Relaxed structures: GaAl5As6

One point defect at a time was put into GaAl5As6: Ga-on-As antisite (site 3 of 6); H interstitial. The perfect cell has 36 atoms. Its lattice was held, and the atoms relaxed.

GaAl5As6 (Cm), relaxed in PBE (GPAW):
{"group": "Cm", "cell": {"a": 15.049, "b": 4.054, "c": 9.67, "beta": 105.77}, "sites": [["Al", "2a", 0.0554, 0.5, 0.1117], ["Al", "2a", 0.1109, 0.5, 0.7219], ["Al", "2a", 0.2219, 0, 0.4447], ["Al", "2a", 0.2776, 0, 0.0561], ["Al", "2a", 0.4444, 0.5, 0.389], ["As", "2a", 0.0973, 0, 0.5695], ["As", "2a", 0.1526, 0, 0.1806], ["As", "2a", 0.2631, 0.5, 0.9037], ["As", "2a", 0.319, 0.5, 0.5126], ["As", "2a", 0.4306, 0, 0.2363], ["As", "2a", 0.4869, 0, 0.8478], ["Ga", "2a", 0.3883, 0.5, 0.7782]]}

A neutral H interstitial in GaAl5As6 (Cm), 36-atom cell, relaxed in PBE (GPAW):
37
Lattice="-2.6235 0 9.307 7.5244 -6.0805 -0.004 7.5244 6.0805 -0.004" pbc="T T T"
Al 11.531 2.088 0.446
Al 11.521 -2.041 0.53
Al 4.052 -0.055 0.528
Al 8.034 -4.055 1.032
Al 7.974 -0.007 1.082
Al 8.08 4.036 1.052
As 9.31 -2.027 1.692
As 1.819 0 1.662
As 9.348 1.997 1.66
As 5.864 4.09 2.144
As 5.815 -3.998 2.163
As 5.81 0.172 2.295
Al 5.659 -1.947 3.572
Al 13.211 0.019 3.571
Al 5.677 2.406 3.938
Al 2.172 -0.041 4.116
Al 9.786 1.973 4.102
Al 9.678 -2.049 4.153
As 3.467 -2.046 4.77
As 11.026 -0.052 4.754
As 3.403 1.989 4.795
H 5.623 3.832 5.083
As 7.459 -2.06 5.292
As -0.021 0.041 5.255
As 7.652 1.842 5.312
Al 6.937 3.978 6.33
Al 7.261 -4.073 6.719
Al 7.267 -0.087 6.767
Ga 11.299 -0.036 7.237
Ga 3.694 -2.045 7.27
Ga 3.73 2.01 7.268
As 5.053 -4.066 7.883
As 5.043 -0.026 7.912
As 5.057 4.019 7.922
As 1.405 -2.011 8.266
As 9.093 -0.015 8.429
As 1.527 2.001 8.438
